Relaxed structures: WC

Hydrostatic pressure was applied to WC. The atoms and the lattice relaxed at each pressure.

WC (P-6m2), relaxed in r2SCAN (VASP):
{"group": "P-6m2", "cell": {"a": 2.908, "c": 2.835}, "sites": [["C", "1f", "2/3", "1/3", 0.5], ["W", "1a", 0, 0, 0]]}

WC (P-6m2), at 4 GPa, relaxed in PBE (Quantum ESPRESSO):
{"group": "P-6m2", "cell": {"a": 2.911, "c": 2.84}, "sites": [["C", "1f", "2/3", "1/3", 0.5], ["W", "1a", 0, 0, 0]]}

WC (P-6m2), at 4 GPa, relaxed in PBEsol (VASP):
{"group": "P-6m2", "cell": {"a": 2.887, "c": 2.821}, "sites": [["C", "1f", "2/3", "1/3", 0.5], ["W", "1a", 0, 0, 0]]}

WC (P-6m2), at 8 GPa, relaxed in PBE (Quantum ESPRESSO):
{"group": "P-6m2", "cell": {"a": 2.901, "c": 2.832}, "sites": [["C", "1f", "2/3", "1/3", 0.5], ["W", "1a", 0, 0, 0]]}

WC (P-6m2), at 8 GPa, relaxed in PBEsol (VASP):
{"group": "P-6m2", "cell": {"a": 2.878, "c": 2.814}, "sites": [["C", "1f", "2/3", "1/3", 0.5], ["W", "1a", 0, 0, 0]]}

WC (P-6m2), at 12 GPa, relaxed in PBE (Quantum ESPRESSO):
{"group": "P-6m2", "cell": {"a": 2.891, "c": 2.825}, "sites": [["C", "1f", "2/3", "1/3", 0.5], ["W", "1a", 0, 0, 0]]}

WC (P-6m2), at 12 GPa, relaxed in PBEsol (VASP):
{"group": "P-6m2", "cell": {"a": 2.869, "c": 2.807}, "sites": [["C", "1f", "2/3", "1/3", 0.5], ["W", "1a", 0, 0, 0]]}

WC (P-6m2), at 12 GPa, relaxed in r2SCAN (VASP):
{"group": "P-6m2", "cell": {"a": 2.88, "c": 2.813}, "sites": [["C", "1f", "2/3", "1/3", 0.5], ["W", "1a", 0, 0, 0]]}

WC (P-6m2), at 12 GPa, relaxed in BLYP (SIESTA):
{"group": "P-6m2", "cell": {"a": 2.929, "c": 2.85}, "sites": [["C", "1f", "2/3", "1/3", 0.5], ["W", "1a", 0, 0, 0]]}
